Relaxed structures: BaNi2As2

Films of BaNi2As2 were cut with (100) or (101) faces. Each has the bulk's composition, and bare surfaces. The in-plane lattice was held at the bulk's, and all atoms relaxed.

The (100) surface of BaNi2As2 (I4/mmm), 8.2 Å film, relaxed in PBEsol (VASP):
20
Lattice="11.6581 0 0 0 4.0843 0 0 0 19.1302" pbc="T T F"
As 2.402 2.042 6.367
As 9.256 2.042 6.367
Ba 5.829 2.042 6.523
Ni 3.201 0 6.939
Ni 8.457 0 6.939
Ba 0 0 7.777
Ni 3.171 2.042 8.59
Ni 8.487 2.042 8.59
As 4.327 0 8.902
As 7.331 0 8.902
As 1.502 2.042 10.229
As 10.156 2.042 10.229
Ni 2.658 0 10.541
Ni 9 0 10.541
Ba 5.829 2.042 11.353
Ni 2.628 2.042 12.191
Ni 9.03 2.042 12.191
Ba 0 0 12.607
As 3.427 0 12.764
As 8.232 0 12.764

The (101) surface of BaNi2As2 (I4/mmm), 11.6 Å film, relaxed in PBEsol (VASP):
15
Lattice="6.5053 0.0036 0 -1.2843 3.8771 0 0 0 23.3873" pbc="T T F"
As 0.606 2.352 6.399
Ni 1.85 0.613 7.135
Ba 4.023 3.484 7.608
Ni 0.803 2.417 8.706
As 2.333 0.773 9.328
As 5.585 1.85 10.224
Ni 0.629 0.208 10.863
Ba 2.648 3.028 11.694
Ni -0.554 1.968 12.524
As 0.994 0.329 13.163
As 4.247 1.407 14.06
Ni 4.492 3.639 14.681
Ba 1.272 2.573 15.779
Ni 4.729 1.567 16.252
As 4.689 3.705 16.988
